Zr2PdSi2 (C2/m)

The starting structure is a calculated one from the Alexandria database (agm002240781).

How was it computed?
r2SCAN: meta-GGA DFT (VASP), gave the structure
PBEsol: plane-wave DFT (Quantum ESPRESSO), relaxed for itself
SevenNet-0: machine-learned potential, relaxed for itself
SOGGA: plane-wave DFT (VASP), relaxed for itself

Computing times, on virtual CPUs of a shared Intel Xeon server
Method | k-points | One run
r2SCAN (VASP) | 8×8×4 | not given
r2SCAN (GPAW) | 8×8×4 | 11 min on 8 CPUs
PBEsol (Quantum ESPRESSO) | 8×8×4 | not given
SOGGA (VASP) | 8×8×4 | not given
r2SCAN+rVV10 (VASP) | 8×8×4 | not given
SevenNet-0 | n/a | under 1 s on 1 CPU
PBEsol+DMFT (w2dynamics) | 10×10×10 | not given
One run is the wall time to compute the 10-atom cell from scratch, at fixed geometry with those k-points, plus any analysis of its bands, orbitals and charges, which differs between methods. DMFT's k-points and times are for primitive cells, which can have fewer atoms, and one run covers its bands and all the iterations of its loop.

SOGGA is a GGA for solids, which keeps the gradient expansion to second order. The density of states is a broadened average over interpolated bands, and can be 20% or more from the value at the Fermi level itself.

Where are the atoms?
{"space_group": "C2/m (No. 12)", "abc_angstrom": [10.288, 3.943, 9.56], "angles": [90, 118.23, 90], "sites": [["Si", "4i", 0.63, 0, 0.0678], ["Si", "4i", 0.5219, 0, 0.3869], ["Zr", "4i", 0.0104, 0, 0.1833], ["Zr", "4i", 0.1904, 0, 0.6012], ["Pd", "4i", 0.2807, 0, 0.1352]]}

What does the calculation predict?
Formation energy (eV/atom): r2SCAN gives −0.989, PBEsol gives −1.024, SevenNet-0 gives −0.926, SOGGA gives −1.080
Volume per atom (Å³): r2SCAN gives 17.08, PBEsol gives 16.73, SevenNet-0 gives 17.39, SOGGA gives 16.62
Bulk modulus (GPa): SevenNet-0 gives 146
Density of states at E_F (states/eV per atom): r2SCAN gives 0.41, PBEsol gives 0.44, SOGGA gives 0.44

It has no band gap in r2SCAN, and the states at the Fermi level are mainly Zr d. Dynamical mean-field theory (PBEsol+DMFT in w2dynamics; U = 5.1 eV and J = 0.7 eV on Pd d) describes the paramagnet at 600 K. Such results depend on U and J. The paramagnet is a Fermi liquid. It has a mass enhancement of 1.0 and no large unscreened d moment.

What is known of its stability?
At 0 K, SevenNet-0 finds no imaginary vibration in a supercell of 40 atoms.